Orthorhombic Sr3CaSc2Ag8Ge6 from first principles

This crystal was derived from Ca2ScPd4Ge3 (P-4m2) by replacing Pd by Ag, then replacing 75% of the Ca by Sr in an ordered pattern.

Method
Structure relaxed by r2SCAN in our DFT code. Also run on that structure: the hybrid HSE06 (our DFT code). Relaxed separately: PBEsol (our DFT code) and the machine-learned potential PET-MAD-S 1.6.

Computing times, on virtual CPUs of a shared AMD EPYC server
Method | k-points | One run
r2SCAN (our DFT code) | 6×6×6 | 4.7 min on 2 CPUs
r2SCAN (VASP) | 6×6×6 | not given
PBEsol (our DFT code) | 6×6×6 | 2.9 min on 2 CPUs
HSE06 (our DFT code) | 6×6×6 | 3.4 min on 16 CPUs
HISS (our DFT code) | 6×6×6 | 2.9 min on 16 CPUs
PET-MAD-S 1.6 | n/a | 1.2 s on 1 CPU
One run is the wall time to compute the 20-atom cell from scratch, at fixed geometry with those k-points, plus any analysis of its bands, orbitals and charges, which differs between methods.

HSE06 tends to make a metal's bands too wide and its moments too large, so a GGA is often nearer to measurement. The density of states is a broadened average over interpolated bands, and can be 20% or more from the value at the Fermi level itself.

Structure
data_Sr3CaSc2Ag8Ge6
_symmetry_space_group_name_H-M 'Fmm2'
_symmetry_Int_Tables_number 42
_cell_length_a 8.531
_cell_length_b 8.603
_cell_length_c 24.008
_cell_angle_alpha 90
_cell_angle_beta 90
_cell_angle_gamma 90
loop_
_atom_site_label
_atom_site_fract_x
_atom_site_fract_y
_atom_site_fract_z
Sr1 0.25 0.25 0.1147
Sr2 0 0 0.8845
Ca1 0 0 0.3898
Sc1 0.246 0 0.2511
Ge1 0 0.2511 0.2501
Ge2 0.25 0.25 0.433
Ge3 0 0 0.0649
Ge4 0 0 0.5657
Ag1 0 0.2491 0.4992
Ag2 0.2493 0 0.4991
Ag3 0.25 0.25 0.3261
Ag4 0 0 0.1736
Ag5 0 0 0.6749

Properties
Property | r2SCAN | HSE06 | PBEsol | PET-MAD-S 1.6
Formation energy (eV/atom) | −0.346 | n/a | −0.366 | −0.358
Volume per atom (Å³) | 22.03 | n/a | 21.36 | 22.05
Bulk modulus (GPa) | n/a | n/a | n/a | 64
Density of states within 0.4 eV of E_F (states/eV per atom) | 0.43 | 0.36 | 0.46 | n/a

It has no band gap in r2SCAN. It has none in HSE06 or HISS either.

Stability
At 0 K, PET-MAD-S 1.6 finds no imaginary vibration in a supercell of 80 atoms.